Relaxed structures: MgCdZnSe3

One point defect at a time was put into MgCdZnSe3: Mg vacancy (site 2 of 2); Cd-on-Zn antisite (site 2 of 2); Se vacancy (next to 3 Cd and 1 Zn). The perfect cell has 48 atoms. Its lattice was held, and the atoms relaxed.

A neutral Mg vacancy (site 2 of 2) in MgCdZnSe3 (P3m1), 48-atom cell, relaxed in r2SCAN:
{"group": "P3m1", "cell": {"a": 8.351, "c": 20.584}, "sites": [["Cd", "1c", "2/3", "1/3", 0.3339], ["Cd", "1c", "2/3", "1/3", 0.8368], ["Cd", "3d", 0.1572, 0.3145, 0.3334], ["Cd", "3d", 0.1666, 0.3332, 0.8363], ["Mg", "1b", "1/3", "2/3", 0.5029], ["Mg", "3d", 0.3332, 0.1666, 0.5047], ["Mg", "3d", 0.5004, 0.0008, 0.1605], ["Se", "1a", 0, 0, 0.2711], ["Se", "1a", 0, 0, 0.7857], ["Se", "1b", "1/3", "2/3", 0.1193], ["Se", "1b", "1/3", "2/3", 0.6294], ["Se", "1c", "2/3", "1/3", 0.4631], ["Se", "1c", "2/3", "1/3", 0.9648], ["Se", "3d", 0.0035, 0.5018, 0.2864], ["Se", "3d", 0.166, 0.3319, 0.4624], ["Se", "3d", 0.1665, 0.333, 0.9642], ["Se", "3d", 0.3275, 0.1637, 0.1206], ["Se", "3d", 0.3333, 0.1667, 0.6306], ["Se", "3d", 0.5, 0.0001, 0.7856], ["Zn", "1a", 0, 0, 0.6666], ["Zn", "1b", "1/3", "2/3", 0.0007], ["Zn", "3d", 0.0005, 0.5002, 0.6664], ["Zn", "3d", 0.3324, 0.1662, 0.004]]}

A neutral Mg vacancy (site 2 of 2) in MgCdZnSe3 (P3m1), 48-atom cell, relaxed in PBEsol:
{"group": "P3m1", "cell": {"a": 8.307, "c": 20.472}, "sites": [["Cd", "1c", "2/3", "1/3", 0.3332], ["Cd", "1c", "2/3", "1/3", 0.8385], ["Cd", "3d", 0.1565, 0.313, 0.3322], ["Cd", "3d", 0.1666, 0.3333, 0.8366], ["Mg", "1b", "1/3", "2/3", 0.5026], ["Mg", "3d", 0.333, 0.1665, 0.5047], ["Mg", "3d", 0.502, 0.0041, 0.1591], ["Se", "1a", 0, 0, 0.2687], ["Se", "1a", 0, 0, 0.7862], ["Se", "1b", "1/3", "2/3", 0.1189], ["Se", "1b", "1/3", "2/3", 0.6302], ["Se", "1c", "2/3", "1/3", 0.4621], ["Se", "1c", "2/3", "1/3", 0.9664], ["Se", "3d", 0.0037, 0.5018, 0.2861], ["Se", "3d", 0.1658, 0.3317, 0.4609], ["Se", "3d", 0.1664, 0.3328, 0.9642], ["Se", "3d", 0.3158, 0.1579, 0.1216], ["Se", "3d", 0.3333, 0.1667, 0.6313], ["Se", "3d", 0.5004, 0.0009, 0.7865], ["Zn", "1a", 0, 0, 0.667], ["Zn", "1b", "1/3", "2/3", 0.0003], ["Zn", "3d", 0.0003, 0.5002, 0.6671], ["Zn", "3d", 0.3314, 0.1657, 0.0049]]}

A neutral Cd-on-Zn antisite (site 2 of 2) in MgCdZnSe3 (P3m1), 48-atom cell, relaxed in r2SCAN:
{"group": "P3m1", "cell": {"a": 8.351, "c": 20.584}, "sites": [["Cd", "1a", 0, 0, 0.6667], ["Cd", "1c", "2/3", "1/3", 0.3322], ["Cd", "1c", "2/3", "1/3", 0.8347], ["Cd", "3d", 0.1666, 0.3333, 0.3353], ["Cd", "3d", 0.1692, 0.3383, 0.8369], ["Mg", "1a", 0, 0, 0.1606], ["Mg", "1b", "1/3", "2/3", 0.5055], ["Mg", "3d", 0.3364, 0.1682, 0.5031], ["Mg", "3d", 0.5, 0.0001, 0.1604], ["Se", "1a", 0, 0, 0.2853], ["Se", "1a", 0, 0, 0.794], ["Se", "1b", "1/3", "2/3", 0.1201], ["Se", "1b", "1/3", "2/3", 0.6309], ["Se", "1c", "2/3", "1/3", 0.4598], ["Se", "1c", "2/3", "1/3", 0.9635], ["Se", "3d", 0.0003, 0.5001, 0.7856], ["Se", "3d", 0.0018, 0.5009, 0.2847], ["Se", "3d", 0.1668, 0.3337, 0.4635], ["Se", "3d", 0.1674, 0.3347, 0.9652], ["Se", "3d", 0.3334, 0.1667, 0.1192], ["Se", "3d", 0.3495, 0.1747, 0.6277], ["Zn", "1b", "1/3", "2/3", 0.0013], ["Zn", "3d", 0, 0.5, 0.6667], ["Zn", "3d", 0.3337, 0.1669, 0]]}

A neutral Cd-on-Zn antisite (site 2 of 2) in MgCdZnSe3 (P3m1), 48-atom cell, relaxed in PBEsol:
{"group": "P3m1", "cell": {"a": 8.307, "c": 20.472}, "sites": [["Cd", "1a", 0, 0, 0.6667], ["Cd", "1c", "2/3", "1/3", 0.332], ["Cd", "1c", "2/3", "1/3", 0.8348], ["Cd", "3d", 0.1666, 0.3333, 0.3353], ["Cd", "3d", 0.1689, 0.3378, 0.8368], ["Mg", "1a", 0, 0, 0.1607], ["Mg", "1b", "1/3", "2/3", 0.506], ["Mg", "3d", 0.3364, 0.1682, 0.5034], ["Mg", "3d", 0.5001, 0.0001, 0.1604], ["Se", "1a", 0, 0, 0.286], ["Se", "1a", 0, 0, 0.7938], ["Se", "1b", "1/3", "2/3", 0.1192], ["Se", "1b", "1/3", "2/3", 0.6319], ["Se", "1c", "2/3", "1/3", 0.4593], ["Se", "1c", "2/3", "1/3", 0.9632], ["Se", "3d", 0.0002, 0.5001, 0.7861], ["Se", "3d", 0.0019, 0.501, 0.2853], ["Se", "3d", 0.1669, 0.3338, 0.463], ["Se", "3d", 0.1673, 0.3346, 0.9647], ["Se", "3d", "1/3", "1/6", 0.1184], ["Se", "3d", 0.3495, 0.1747, 0.6286], ["Zn", "1b", "1/3", "2/3", 0.0004], ["Zn", "3d", 0.0003, 0.5001, 0.6673], ["Zn", "3d", 0.3337, 0.1668, 0.9992]]}

A neutral Se vacancy (next to 3 Cd and 1 Zn) in MgCdZnSe3 (P3m1), 48-atom cell, relaxed in r2SCAN:
{"group": "P3m1", "cell": {"a": 8.351, "c": 20.584}, "sites": [["Cd", "1c", "2/3", "1/3", 0.3341], ["Cd", "1c", "2/3", "1/3", 0.8312], ["Cd", "3d", 0.1289, 0.2578, 0.8297], ["Cd", "3d", 0.1666, 0.3331, 0.3359], ["Mg", "1a", 0, 0, 0.1597], ["Mg", "1b", "1/3", "2/3", 0.5067], ["Mg", "3d", 0.0025, 0.5013, 0.1586], ["Mg", "3d", 0.3349, 0.1674, 0.5074], ["Se", "1a", 0, 0, 0.2858], ["Se", "1b", "1/3", "2/3", 0.1135], ["Se", "1b", "1/3", "2/3", 0.6322], ["Se", "1c", "2/3", "1/3", 0.4645], ["Se", "1c", "2/3", "1/3", 0.9621], ["Se", "3d", 0.0014, 0.5007, 0.285], ["Se", "3d", 0.0138, 0.5069, 0.7924], ["Se", "3d", 0.1643, 0.3285, 0.9595], ["Se", "3d", 0.1662, 0.3324, 0.4655], ["Se", "3d", 0.3332, 0.1666, 0.1184], ["Se", "3d", 0.335, 0.1675, 0.6349], ["Zn", "1a", 0, 0, 0.6497], ["Zn", "1b", "1/3", "2/3", 0.9914], ["Zn", "3d", 0.0086, 0.5043, 0.6756], ["Zn", "3d", 0.3328, 0.1664, 0.9983]]}

A neutral Se vacancy (next to 3 Cd and 1 Zn) in MgCdZnSe3 (P3m1), 48-atom cell, relaxed in PBEsol:
{"group": "P3m1", "cell": {"a": 8.307, "c": 20.472}, "sites": [["Cd", "1c", "2/3", "1/3", 0.3344], ["Cd", "1c", "2/3", "1/3", 0.8305], ["Cd", "3d", 0.1288, 0.2576, 0.8293], ["Cd", "3d", 0.1665, 0.3331, 0.336], ["Mg", "1a", 0, 0, 0.1597], ["Mg", "1b", "1/3", "2/3", 0.5069], ["Mg", "3d", 0.003, 0.5015, 0.1586], ["Mg", "3d", 0.3346, 0.1673, 0.5082], ["Se", "1a", 0, 0, 0.2863], ["Se", "1b", "1/3", "2/3", 0.1118], ["Se", "1b", "1/3", "2/3", 0.6331], ["Se", "1c", "2/3", "1/3", 0.4641], ["Se", "1c", "2/3", "1/3", 0.9613], ["Se", "3d", 0.0014, 0.5007, 0.2856], ["Se", "3d", 0.0146, 0.5073, 0.7931], ["Se", "3d", 0.164, 0.328, 0.9587], ["Se", "3d", 0.1661, 0.3322, 0.465], ["Se", "3d", "1/3", "1/6", 0.1173], ["Se", "3d", 0.3356, 0.1678, 0.6362], ["Zn", "1a", 0, 0, 0.6522], ["Zn", "1b", "1/3", "2/3", 0.9898], ["Zn", "3d", 0.0082, 0.5041, 0.676], ["Zn", "3d", 0.3332, 0.1666, 0.9973]]}
